Relaxed structures from a DFT study of interstitial Cr in GeSe (Pnma)

They can include metastable forms and reference structures, such as a clean host or a free molecule. Learned potentials proposed many of the starting structures, and made any amorphous part.

A periodic cell (CrGe24Se24, charge +1, atomic moments summing to 3.9 μB), relaxed in r2SCAN+rVV10:
49
Lattice="0 -3.7969 -9.0978 0 -11.3908 0 -10.9665 0 -4.5489" pbc="T T T"
Se -9.405 -8.482 -11.462
Se -9.321 -4.684 -11.455
Se -9.289 -12.281 -11.438
Ge -6.825 -12.253 -10.776
Ge -6.979 -8.467 -10.797
Ge -6.894 -4.648 -10.787
Cr -5.199 -6.606 -9.965
Ge -1.359 -12.375 -9.506
Se -7.175 -10.352 -9.112
Se -7.525 -6.577 -9.051
Se -7.171 -2.776 -9.103
Se -3.861 -12.363 -9.017
Se -3.72 -8.522 -8.97
Se -3.704 -4.785 -8.915
Ge -9.657 -2.78 -8.554
Ge -9.654 -10.38 -8.544
Ge -10.055 -6.599 -8.304
Ge -4.218 -10.479 -7.343
Ge -4.165 -2.838 -7.294
Ge -4.04 -6.681 -7.174
Se -9.302 -12.267 -6.884
Se -1.71 -10.425 -6.754
Se -9.394 -8.538 -6.773
Se -9.39 -4.641 -6.799
Se -1.641 -2.847 -6.773
Se -1.566 -6.692 -6.692
Ge -6.825 -12.259 -6.265
Ge -6.881 -8.424 -6.302
Ge -6.884 -4.685 -6.297
Ge -1.246 -12.323 -5.126
Ge -1.201 -4.735 -5.107
Ge -1.323 -8.596 -5.007
Se -7.116 -10.363 -4.596
Se -7.159 -6.558 -4.583
Se -7.148 -2.786 -4.606
Se -3.744 -12.341 -4.533
Se -3.699 -4.8 -4.527
Se -3.81 -8.564 -4.428
Ge -9.588 -10.371 -4.058
Ge -9.624 -2.781 -4.051
Ge -9.632 -6.608 -4.025
Ge -3.896 -2.875 -2.997
Ge -4.165 -10.501 -2.78
Ge -4.128 -6.656 -2.788
Se -1.524 -2.844 -2.234
Se -1.691 -10.44 -2.145
Se -1.648 -6.673 -2.121
Ge -1.213 -4.732 -0.509
Ge -1.212 -0.944 -0.534

A periodic cell (CrGe24Se24, charge +3, net moment 3 μB), relaxed in HSE06:
49
Lattice="0 -3.7969 -9.0978 0 -11.3908 0 -10.9665 0 -4.5489" pbc="T T T"
Ge -9.766 -14.324 -13.066
Ge -9.818 -10.388 -13.145
Ge -9.709 -6.589 -13.104
Se -9.372 -12.306 -11.446
Se -9.353 -8.531 -11.42
Se -9.314 -4.735 -11.37
Ge -6.851 -4.699 -10.745
Ge -6.748 -12.206 -10.633
Ge -6.437 -8.449 -10.531
Ge -1.466 -8.58 -9.675
Ge -1.408 -12.342 -9.621
Ge -1.386 -4.836 -9.583
Se -3.896 -12.445 -9.104
Se -3.961 -8.585 -9.082
Se -7.228 -2.767 -9.092
Se -7.116 -10.35 -8.956
Se -7.132 -6.549 -9.011
Se -3.88 -4.803 -8.969
Ge -9.632 -6.629 -8.575
Ge -9.631 -2.751 -8.471
Ge -9.619 -10.388 -8.43
Ge -4.264 -10.546 -7.443
Ge -4.176 -6.721 -7.287
Ge -4.149 -2.871 -7.318
Se -1.663 -10.496 -6.974
Se -1.58 -6.595 -6.874
Se -9.385 -4.685 -6.93
Se -9.323 -12.292 -6.801
Se -9.388 -8.453 -6.828
Se -1.551 -2.96 -6.785
Ge -6.906 -8.376 -6.288
Ge -6.828 -12.336 -6.235
Ge -6.862 -4.661 -6.219
Ge -0.603 -8.476 -5.652
Ge -0.468 -12.613 -5.432
Ge -1.296 -4.81 -5.046
Se -7.252 -10.355 -4.645
Se -7.324 -6.551 -4.564
Se -3.865 -12.232 -4.473
Cr -1.996 -10.518 -4.507
Se -3.81 -8.737 -4.54
Se -3.765 -4.806 -4.532
Se -7.217 -2.805 -4.523
Ge -5.025 -10.452 -3.132
Ge -4.083 -6.76 -2.882
Ge -4.115 -2.845 -2.88
Se -1.67 -6.704 -2.238
Se -1.673 -2.853 -2.237
Se -1.642 -10.502 -2.08

A periodic cell (CrGe24Se24, charge +2, net moment 4 μB), relaxed in HSE06:
49
Lattice="0 -3.7969 -9.0978 0 -11.3908 0 -10.9665 0 -4.5489" pbc="T T T"
Se -9.345 -12.327 -11.501
Se -9.397 -8.51 -11.516
Se -9.393 -4.698 -11.495
Ge -6.893 -12.27 -10.856
Ge -7.027 -4.659 -10.792
Ge -7.126 -8.462 -10.691
Cr -5.306 -6.69 -10.205
Ge -1.229 -8.573 -9.582
Ge -1.348 -12.463 -9.51
Se -7.207 -2.779 -9.152
Se -3.867 -12.411 -9.119
Se -7.263 -10.384 -9.149
Se -3.744 -8.59 -9.054
Se -7.486 -6.553 -9.015
Se -3.78 -4.919 -9.027
Ge -9.737 -10.432 -8.515
Ge -9.676 -2.83 -8.548
Ge -10.21 -6.651 -8.198
Ge -4.23 -10.542 -7.427
Ge -4.262 -2.909 -7.44
Ge -4.068 -6.782 -7.258
Se -9.292 -12.317 -6.886
Se -1.732 -2.933 -6.89
Se -1.728 -10.477 -6.821
Se -9.409 -8.591 -6.758
Se -1.609 -6.742 -6.773
Se -9.4 -4.673 -6.783
Ge -6.82 -12.294 -6.272
Ge -6.878 -8.467 -6.302
Ge -6.896 -4.72 -6.311
Ge -1.235 -12.402 -5.253
Ge -1.221 -4.776 -5.213
Ge -1.35 -8.637 -5.082
Se -3.704 -12.425 -4.572
Se -7.131 -10.396 -4.612
Se -7.158 -6.59 -4.601
Se -3.672 -4.856 -4.555
Se -7.151 -2.813 -4.622
Se -3.796 -8.635 -4.452
Ge -9.608 -10.405 -4.126
Ge -9.613 -6.658 -4.089
Ge -9.606 -2.795 -4.124
Ge -3.741 -2.94 -3.048
Ge -4.137 -10.577 -2.809
Ge -4.087 -6.722 -2.817
Se -1.676 -10.498 -2.173
Se -1.446 -2.908 -2.249
Se -1.598 -6.723 -2.118
Ge -1.276 -0.992 -0.543

A periodic cell (CrGe24Se24, charge +1, net moment 5 μB), relaxed in HSE06:
49
Lattice="0 -3.7969 -9.0978 0 -11.3908 0 -10.9665 0 -4.5489" pbc="T T T"
Ge -9.363 -10.43 -12.909
Se -9.312 -4.754 -11.519
Se -9.226 -12.358 -11.404
Se -9.17 -8.503 -11.407
Ge -6.818 -4.661 -10.923
Ge -6.75 -12.336 -10.751
Ge -6.678 -8.539 -10.8
Ge -1.459 -12.409 -9.661
Ge -1.494 -8.583 -9.656
Se -7.021 -6.584 -9.235
Se -7.211 -2.858 -9.154
Se -7.16 -10.434 -9.132
Se -3.872 -12.437 -9.02
Se -3.913 -8.61 -9.005
Se -3.756 -4.817 -9.047
Ge -9.481 -6.642 -8.787
Ge -9.669 -10.481 -8.652
Ge -9.71 -2.832 -8.609
Ge -4.145 -6.691 -7.36
Ge -4.141 -10.542 -7.329
Ge -4.08 -2.963 -7.332
Se -9.144 -8.522 -7.06
Se -9.188 -4.767 -7.009
Se -9.355 -12.335 -6.93
Se -1.671 -10.487 -6.744
Se -1.688 -6.721 -6.746
Se -1.615 -2.911 -6.741
Ge -6.861 -12.289 -6.357
Ge -6.671 -8.546 -6.281
Ge -6.686 -4.65 -6.315
Cr -10.636 -6.687 -5.981
Ge -1.348 -12.382 -5.082
Ge -1.451 -8.58 -5.031
Ge -1.4 -4.838 -5.043
Se -7.2 -10.426 -4.65
Se -3.945 -8.684 -4.585
Se -6.995 -6.613 -4.62
Se -3.901 -4.771 -4.597
Se -7.152 -2.796 -4.649
Se -3.812 -12.417 -4.523
Ge -9.668 -10.428 -4.063
Ge -9.607 -2.876 -4.088
Ge -4.57 -6.737 -3.058
Ge -4.171 -2.922 -2.866
Ge -4.167 -10.55 -2.837
Se -1.683 -10.487 -2.252
Se -2.024 -6.698 -2.275
Se -1.7 -2.919 -2.249
Ge -1.317 -1.002 -0.587

A periodic cell (CrGe24Se24, net moment 4 μB), relaxed in HSE06:
49
Lattice="0 -3.7969 -9.0978 0 -11.3908 0 -10.9665 0 -4.5489" pbc="T T T"
Se -9.234 -12.301 -11.483
Se -9.265 -4.691 -11.479
Se -9.396 -8.507 -11.406
Ge -6.735 -12.249 -10.808
Ge -6.79 -4.675 -10.831
Ge -7.065 -8.497 -10.627
Ge -1.34 -12.264 -9.653
Ge -1.365 -8.566 -9.644
Ge -1.365 -4.726 -9.602
Se -3.772 -12.36 -9.093
Se -7.191 -10.392 -9.072
Se -3.792 -8.604 -9.066
Se -7.236 -6.57 -9.124
Se -7.124 -2.792 -9.142
Se -3.808 -4.759 -8.973
Ge -9.586 -2.773 -8.593
Ge -9.717 -6.634 -8.517
Ge -9.696 -10.421 -8.426
Ge -4.104 -10.515 -7.416
Ge -4.033 -6.648 -7.262
Ge -4.027 -2.913 -7.171
Se -9.334 -4.684 -6.91
Se -9.194 -12.327 -6.841
Se -9.232 -8.487 -6.822
Se -1.544 -6.718 -6.818
Se -1.516 -2.805 -6.834
Se -1.667 -10.454 -6.718
Ge -6.859 -4.648 -6.396
Ge -6.686 -8.487 -6.25
Ge -6.652 -12.265 -6.228
Ge -1.261 -4.756 -5.165
Ge -1.29 -12.351 -5.089
Se -3.76 -4.732 -5.139
Ge -1.383 -8.542 -5.043
Se -7.071 -10.374 -4.562
Se -7.17 -6.526 -4.646
Se -7.115 -2.855 -4.579
Se -3.771 -12.367 -4.501
Se -3.841 -8.494 -4.446
Ge -9.576 -10.391 -4.09
Ge -9.657 -6.627 -4.014
Ge -9.629 -2.807 -4.02
Cr -5.478 -4.761 -3.493
Ge -4.085 -10.437 -2.848
Ge -4.104 -2.674 -2.647
Ge -4.17 -6.798 -2.487
Se -1.694 -6.6 -2.289
Se -1.621 -10.434 -2.191
Se -1.683 -2.852 -2.207

A periodic cell (CrGe24Se24, charge +3, net moment 3 μB), relaxed in DD-RSH-CAM:
49
Lattice="0 -3.7969 -9.0978 0 -11.3908 0 -10.9665 0 -4.5489" pbc="T T T"
Ge -9.82 -10.391 -13.152
Ge -9.784 -14.326 -13.07
Ge -9.714 -6.589 -13.108
Se -9.355 -12.309 -11.454
Se -9.334 -8.531 -11.429
Se -9.312 -4.734 -11.369
Ge -6.841 -4.7 -10.744
Ge -6.722 -12.203 -10.633
Ge -6.413 -8.445 -10.536
Ge -1.452 -8.581 -9.676
Ge -1.396 -12.334 -9.612
Ge -1.378 -4.844 -9.572
Se -3.893 -12.448 -9.103
Se -3.954 -8.586 -9.076
Se -7.223 -2.766 -9.093
Se -7.114 -10.344 -8.955
Se -7.133 -6.549 -9.008
Se -3.884 -4.809 -8.972
Ge -9.642 -6.626 -8.577
Ge -9.632 -2.76 -8.466
Ge -9.626 -10.389 -8.429
Ge -4.277 -10.55 -7.439
Ge -4.189 -6.721 -7.28
Ge -4.161 -2.876 -7.316
Se -1.657 -10.489 -6.983
Se -1.579 -6.591 -6.88
Se -9.383 -4.692 -6.919
Se -9.325 -12.294 -6.798
Se -9.394 -8.45 -6.826
Se -1.554 -2.959 -6.791
Ge -6.899 -8.375 -6.3
Ge -6.818 -12.335 -6.243
Ge -6.845 -4.659 -6.222
Ge -0.577 -8.46 -5.649
Ge -0.448 -12.619 -5.435
Ge -1.287 -4.809 -5.05
Se -7.263 -10.355 -4.656
Se -7.317 -6.551 -4.569
Se -3.898 -12.248 -4.469
Cr -2.018 -10.516 -4.507
Se -3.841 -8.719 -4.533
Se -3.765 -4.808 -4.535
Se -7.214 -2.803 -4.524
Ge -5.056 -10.451 -3.13
Ge -4.101 -6.751 -2.871
Ge -4.132 -2.855 -2.874
Se -1.672 -6.705 -2.241
Se -1.673 -2.853 -2.24
Se -1.633 -10.503 -2.06

A periodic cell (CrGe24Se24, charge +2, net moment 4 μB), relaxed in DD-RSH-CAM:
49
Lattice="0 -3.7969 -9.0978 0 -11.3908 0 -10.9665 0 -4.5489" pbc="T T T"
Se -9.348 -12.313 -11.508
Se -9.435 -8.514 -11.512
Se -9.428 -4.695 -11.504
Ge -6.893 -12.269 -10.842
Ge -7.075 -4.652 -10.788
Ge -7.143 -8.488 -10.739
Cr -5.304 -6.686 -10.222
Ge -1.206 -8.584 -9.586
Ge -1.345 -12.459 -9.519
Se -3.872 -12.419 -9.117
Se -7.286 -10.38 -9.149
Se -7.236 -2.782 -9.144
Se -3.731 -8.593 -9.042
Se -7.526 -6.557 -9.037
Se -3.755 -4.91 -9.014
Ge -9.757 -10.434 -8.494
Ge -9.716 -2.819 -8.531
Ge -10.21 -6.649 -8.206
Ge -4.229 -10.544 -7.425
Ge -4.257 -2.917 -7.429
Ge -4.038 -6.779 -7.238
Se -9.295 -12.316 -6.859
Se -1.717 -2.925 -6.888
Se -1.717 -10.479 -6.831
Se -1.582 -6.75 -6.767
Se -9.403 -4.671 -6.775
Se -9.405 -8.582 -6.744
Ge -6.812 -12.293 -6.258
Ge -6.861 -8.47 -6.28
Ge -6.893 -4.713 -6.298
Ge -1.198 -12.395 -5.254
Ge -1.175 -4.779 -5.214
Ge -1.322 -8.65 -5.073
Se -3.682 -12.422 -4.594
Se -7.132 -10.398 -4.588
Se -7.158 -6.584 -4.58
Se -3.647 -4.867 -4.579
Se -7.154 -2.807 -4.597
Se -3.792 -8.63 -4.47
Ge -9.627 -10.389 -4.138
Ge -9.636 -6.652 -4.102
Ge -9.631 -2.806 -4.137
Ge -3.729 -2.945 -3.083
Ge -4.14 -10.576 -2.825
Ge -4.098 -6.723 -2.824
Se -1.441 -2.907 -2.258
Se -1.676 -10.507 -2.174
Se -1.601 -6.722 -2.129
Ge -1.248 -0.99 -0.537

A periodic cell (CrGe24Se24, charge +1, net moment 5 μB), relaxed in DD-RSH-CAM:
49
Lattice="0 -3.7969 -9.0978 0 -11.3908 0 -10.9665 0 -4.5489" pbc="T T T"
Ge -9.389 -10.428 -12.892
Se -9.308 -4.753 -11.514
Se -9.21 -12.357 -11.385
Se -9.153 -8.504 -11.384
Ge -6.799 -4.652 -10.928
Ge -6.717 -12.34 -10.762
Ge -6.648 -8.535 -10.795
Ge -1.497 -12.408 -9.648
Ge -1.522 -8.585 -9.64
Se -6.995 -6.57 -9.234
Se -7.194 -2.852 -9.152
Se -7.148 -10.445 -9.139
Se -3.904 -12.45 -9.007
Se -3.939 -8.611 -8.996
Se -3.758 -4.816 -9.046
Ge -9.455 -6.637 -8.804
Ge -9.66 -10.479 -8.659
Ge -9.7 -2.834 -8.617
Ge -4.16 -6.686 -7.351
Ge -4.164 -10.546 -7.312
Ge -4.093 -2.977 -7.314
Se -9.127 -8.527 -7.07
Se -9.164 -4.76 -7.015
Se -9.351 -12.335 -6.932
Se -1.674 -10.486 -6.761
Se -1.691 -6.726 -6.75
Se -1.609 -2.906 -6.75
Ge -6.853 -12.288 -6.353
Ge -6.66 -8.543 -6.283
Ge -6.665 -4.644 -6.312
Cr -10.633 -6.687 -5.999
Ge -1.338 -12.376 -5.085
Ge -1.377 -4.835 -5.053
Ge -1.432 -8.588 -5.036
Se -7.203 -10.424 -4.649
Se -3.931 -8.683 -4.598
Se -7.019 -6.608 -4.617
Se -3.886 -4.777 -4.607
Se -7.155 -2.791 -4.64
Se -3.816 -12.419 -4.547
Ge -9.677 -10.423 -4.058
Ge -9.616 -2.882 -4.077
Ge -4.592 -6.741 -3.065
Ge -4.188 -10.554 -2.854
Ge -4.191 -2.923 -2.885
Se -1.701 -10.484 -2.25
Se -2.065 -6.7 -2.252
Se -1.721 -2.928 -2.247
Ge -1.309 -1.006 -0.589

A periodic cell (CrGe24Se24, net moment 4 μB), relaxed in DD-RSH-CAM:
49
Lattice="0 -3.7969 -9.0978 0 -11.3908 0 -10.9665 0 -4.5489" pbc="T T T"
Se -9.237 -12.293 -11.478
Se -9.28 -4.688 -11.47
Se -9.41 -8.51 -11.402
Ge -6.748 -12.244 -10.801
Ge -6.791 -4.673 -10.835
Ge -7.085 -8.489 -10.606
Ge -1.345 -8.557 -9.635
Ge -1.335 -4.724 -9.597
Se -3.757 -12.347 -9.097
Se -7.221 -10.386 -9.06
Se -3.779 -8.602 -9.081
Se -7.257 -6.562 -9.106
Se -7.127 -2.783 -9.135
Se -3.796 -4.77 -8.989
Ge -9.609 -2.766 -8.603
Ge -9.753 -6.625 -8.517
Ge -9.736 -10.429 -8.426
Ge -4.102 -10.503 -7.41
Ge -4.041 -6.649 -7.255
Ge -4.045 -2.936 -7.168
Se -9.346 -4.67 -6.909
Se -1.524 -2.801 -6.861
Se -9.213 -12.329 -6.838
Se -9.253 -8.49 -6.829
Se -1.539 -6.723 -6.842
Se -1.652 -10.455 -6.734
Ge -6.875 -4.646 -6.395
Ge -6.698 -8.478 -6.253
Ge -6.654 -12.263 -6.233
Se -3.742 -4.752 -5.151
Ge -1.239 -4.756 -5.191
Ge -1.276 -12.353 -5.101
Ge -1.346 -8.542 -5.057
Se -7.072 -10.37 -4.559
Se -7.191 -6.53 -4.644
Se -7.134 -2.84 -4.583
Se -3.759 -12.379 -4.514
Se -3.816 -8.507 -4.453
Ge -9.586 -10.391 -4.086
Ge -9.685 -6.627 -4.023
Ge -9.656 -2.8 -4.021
Cr -5.451 -4.758 -3.451
Ge -4.092 -10.457 -2.857
Ge -4.083 -2.615 -2.591
Ge -4.12 -6.865 -2.472
Se -1.654 -6.608 -2.291
Se -1.617 -10.44 -2.196
Se -1.656 -2.848 -2.212
Ge -1.306 -8.484 -0.546

A periodic cell (CrGe24Se24, charge +1, net moment 5 μB), relaxed in HSE06:
49
Lattice="0 -3.7969 -9.0978 0 -11.3908 0 -10.9665 0 -4.5489" pbc="T T T"
Se -9.424 -8.495 -11.468
Se -9.361 -4.674 -11.471
Se -9.288 -12.278 -11.44
Ge -6.838 -12.259 -10.763
Ge -7.013 -8.475 -10.806
Ge -6.955 -4.649 -10.788
Cr -5.163 -6.609 -9.947
Ge -1.366 -12.373 -9.523
Se -7.194 -10.352 -9.108
Se -7.538 -6.574 -9.094
Se -7.2 -2.779 -9.098
Se -3.859 -12.364 -9.018
Se -3.687 -8.534 -8.944
Se -3.666 -4.782 -8.89
Ge -9.657 -10.385 -8.525
Ge -9.673 -2.773 -8.532
Ge -10.027 -6.602 -8.298
Ge -4.196 -10.483 -7.337
Ge -4.149 -2.833 -7.29
Ge -3.998 -6.683 -7.161
Se -9.301 -12.266 -6.862
Se -1.703 -10.426 -6.755
Se -9.383 -8.538 -6.767
Se -9.396 -4.642 -6.79
Se -1.638 -2.845 -6.779
Se -1.54 -6.69 -6.689
Ge -6.834 -12.265 -6.251
Ge -6.878 -8.429 -6.289
Ge -6.901 -4.684 -6.286
Ge -1.243 -12.326 -5.134
Ge -1.191 -4.728 -5.111
Ge -1.318 -8.6 -5.006
Se -7.121 -10.361 -4.593
Se -7.168 -6.56 -4.577
Se -7.164 -2.788 -4.595
Se -3.729 -12.343 -4.541
Se -3.678 -4.803 -4.544
Se -3.802 -8.562 -4.438
Ge -9.591 -10.356 -4.063
Ge -9.637 -2.788 -4.056
Ge -9.634 -6.617 -4.034
Ge -3.889 -2.882 -3.017
Ge -4.159 -10.497 -2.795
Ge -4.117 -6.652 -2.796
Se -1.696 -10.439 -2.157
Se -1.523 -2.844 -2.238
Se -1.65 -6.675 -2.133
Ge -1.207 -4.742 -0.521
Ge -1.206 -0.939 -0.546

A periodic cell (CrGe24Se24, charge +2, atomic moments summing to 3.3 μB), relaxed in r2SCAN+rVV10:
49
Lattice="0 -3.7969 -9.0978 0 -11.3908 0 -10.9665 0 -4.5489" pbc="T T T"
Se -9.347 -12.319 -11.508
Se -9.377 -8.498 -11.517
Se -9.367 -4.716 -11.503
Ge -6.893 -12.287 -10.85
Ge -6.979 -4.684 -10.802
Ge -7.078 -8.465 -10.72
Cr -5.319 -6.673 -10.191
Ge -1.257 -8.578 -9.592
Ge -1.357 -12.459 -9.526
Se -7.249 -10.389 -9.164
Se -7.205 -2.793 -9.155
Se -3.874 -12.42 -9.106
Se -3.8 -8.578 -9.075
Se -7.499 -6.559 -9.022
Se -3.802 -4.913 -9.037
Ge -9.69 -2.829 -8.55
Ge -9.74 -10.415 -8.522
Ge -10.201 -6.647 -8.217
Ge -4.237 -10.542 -7.42
Ge -4.254 -2.914 -7.413
Ge -4.078 -6.772 -7.259
Se -9.286 -12.308 -6.895
Se -1.717 -2.938 -6.883
Se -1.723 -10.478 -6.82
Se -9.391 -8.579 -6.762
Se -1.609 -6.749 -6.762
Se -9.389 -4.676 -6.789
Ge -6.805 -12.279 -6.274
Ge -6.85 -8.469 -6.281
Ge -6.874 -4.713 -6.295
Ge -1.225 -12.406 -5.242
Ge -1.194 -4.782 -5.202
Ge -1.331 -8.644 -5.071
Se -3.723 -12.428 -4.566
Se -7.121 -10.392 -4.594
Se -7.139 -6.583 -4.575
Se -3.69 -4.855 -4.552
Se -7.138 -2.799 -4.618
Se -3.805 -8.637 -4.462
Ge -9.614 -10.404 -4.126
Ge -9.616 -6.641 -4.09
Ge -9.613 -2.798 -4.133
Ge -3.787 -2.941 -3.032
Ge -4.148 -10.573 -2.815
Ge -4.112 -6.724 -2.825
Se -1.685 -10.516 -2.171
Se -1.476 -2.906 -2.248
Se -1.625 -6.72 -2.132
Ge -1.276 -1.004 -0.539

A periodic cell (CrGe24Se24, charge +1, atomic moments summing to 3.9 μB), relaxed in r2SCAN+rVV10:
49
Lattice="0 -3.7969 -9.0978 0 -11.3908 0 -10.9665 0 -4.5489" pbc="T T T"
Ge -9.402 -10.432 -12.926
Se -9.312 -4.746 -11.512
Se -9.231 -12.355 -11.407
Se -9.18 -8.511 -11.403
Ge -6.796 -4.658 -10.938
Ge -6.731 -12.327 -10.768
Ge -6.655 -8.538 -10.812
Ge -1.459 -12.397 -9.642
Ge -1.479 -8.595 -9.638
Se -7.02 -6.58 -9.243
Se -7.194 -2.858 -9.168
Se -7.151 -10.43 -9.14
Se -3.881 -12.435 -8.996
Se -3.907 -8.62 -8.989
Se -3.763 -4.819 -9.025
Ge -9.484 -6.642 -8.795
Ge -9.66 -10.477 -8.659
Ge -9.691 -2.838 -8.613
Ge -4.156 -10.544 -7.299
Ge -4.149 -6.697 -7.342
Ge -4.093 -2.969 -7.307
Se -9.172 -8.516 -7.038
Se -9.201 -4.777 -6.991
Se -9.356 -12.334 -6.933
Se -1.654 -10.49 -6.762
Se -1.669 -6.719 -6.765
Se -1.605 -2.91 -6.756
Ge -6.856 -12.288 -6.356
Ge -6.678 -8.537 -6.294
Ge -6.678 -4.649 -6.319
Cr -10.64 -6.685 -5.994
Ge -1.341 -12.381 -5.085
Ge -1.381 -4.834 -5.057
Ge -1.429 -8.583 -5.049
Se -7.201 -10.416 -4.659
Se -3.927 -8.688 -4.584
Se -7.023 -6.61 -4.633
Se -3.887 -4.774 -4.597
Se -7.154 -2.797 -4.65
Se -3.812 -12.42 -4.527
Ge -9.671 -10.425 -4.068
Ge -9.612 -2.872 -4.076
Ge -4.587 -6.741 -3.064
Ge -4.182 -2.927 -2.868
Ge -4.185 -10.554 -2.837
Se -2.04 -6.702 -2.256
Se -1.692 -10.477 -2.244
Se -1.706 -2.932 -2.24
Ge -1.324 -1.003 -0.587

A periodic cell (CrGe24Se24, charge +2, net moment 4 μB), relaxed in DD-RSH-CAM:
49
Lattice="0 -3.7969 -9.0978 0 -11.3908 0 -10.9665 0 -4.5489" pbc="T T T"
Ge -9.215 -10.362 -12.819
Se -9.288 -4.677 -11.483
Se -9.138 -8.435 -11.352
Se -9.193 -12.279 -11.338
Ge -6.789 -4.608 -10.843
Ge -6.66 -8.476 -10.705
Ge -6.719 -12.257 -10.631
Ge -1.595 -12.417 -9.668
Ge -1.634 -8.578 -9.716
Ge -1.384 -4.777 -9.597
Se -7.04 -6.52 -9.151
Se -7.211 -2.794 -9.07
Se -3.952 -12.417 -8.972
Se -7.23 -10.344 -9.024
Se -3.831 -4.792 -8.993
Se -3.933 -8.605 -8.937
Ge -9.508 -6.537 -8.728
Ge -9.753 -10.398 -8.535
Ge -9.731 -2.762 -8.537
Ge -4.131 -6.656 -7.281
Ge -4.123 -2.947 -7.267
Ge -4.147 -10.535 -7.227
Se -9.242 -8.38 -6.94
Se -9.239 -4.703 -6.925
Se -9.386 -12.271 -6.839
Se -1.658 -6.708 -6.756
Se -1.625 -2.868 -6.761
Se -1.659 -10.475 -6.744
Ge -6.866 -12.22 -6.336
Ge -6.729 -8.501 -6.301
Ge -6.701 -4.557 -6.326
Cr -10.755 -6.602 -5.703
Ge -1.329 -12.357 -5.075
Ge -1.35 -4.789 -5.086
Ge -1.429 -8.568 -5.03
Se -7.191 -10.35 -4.628
Se -3.943 -8.64 -4.619
Se -6.934 -6.546 -4.617
Se -3.881 -4.738 -4.622
Se -7.135 -2.734 -4.622
Se -3.819 -12.388 -4.541
Ge -9.605 -2.8 -4.055
Ge -9.655 -10.357 -4.026
Ge -4.647 -6.685 -3.113
Ge -4.247 -10.505 -2.878
Ge -4.265 -2.892 -2.906
Se -1.996 -6.717 -2.334
Se -1.766 -10.495 -2.213
Se -1.791 -2.889 -2.196

A periodic cell (CrGe24Se24, charge +2, atomic moments summing to 3.3 μB), relaxed in r2SCAN+rVV10:
49
Lattice="0 -3.7969 -9.0978 0 -11.3908 0 -10.9665 0 -4.5489" pbc="T T T"
Ge -9.271 -10.367 -12.867
Se -9.302 -4.678 -11.5
Se -9.236 -12.28 -11.376
Se -9.201 -8.444 -11.391
Ge -6.808 -4.599 -10.853
Ge -6.766 -12.247 -10.653
Ge -6.729 -8.474 -10.73
Ge -1.484 -12.394 -9.633
Ge -1.364 -4.763 -9.583
Se -7.08 -6.512 -9.167
Se -7.228 -2.783 -9.085
Se -3.888 -12.402 -8.998
Se -7.248 -10.338 -9.035
Se -3.811 -4.798 -8.998
Se -3.875 -8.628 -8.944
Ge -9.553 -6.538 -8.723
Ge -9.774 -10.409 -8.532
Ge -9.746 -2.765 -8.534
Ge -4.099 -6.674 -7.296
Ge -4.113 -2.929 -7.294
Ge -4.116 -10.556 -7.246
Se -9.271 -8.367 -6.923
Se -9.273 -4.721 -6.912
Se -9.378 -12.276 -6.846
Se -1.642 -10.473 -6.713
Se -1.639 -6.693 -6.735
Se -1.629 -2.877 -6.742
Ge -6.861 -12.216 -6.329
Ge -6.748 -8.485 -6.305
Ge -6.731 -4.541 -6.335
Cr -10.756 -6.603 -5.752
Ge -1.337 -12.367 -5.057
Ge -1.359 -4.789 -5.05
Ge -1.436 -8.556 -5.01
Se -7.195 -10.336 -4.632
Se -3.946 -8.66 -4.589
Se -6.96 -6.537 -4.628
Se -3.887 -4.74 -4.597
Se -7.149 -2.732 -4.62
Se -3.815 -12.388 -4.488
Ge -9.62 -2.792 -4.077
Ge -9.661 -10.365 -4.047
Ge -4.669 -6.693 -3.102
Ge -4.235 -2.905 -2.862
Ge -4.211 -10.503 -2.825
Se -1.971 -6.723 -2.357
Se -1.716 -10.477 -2.195
Se -1.744 -2.882 -2.181
Ge -1.58 -4.819 -0.66
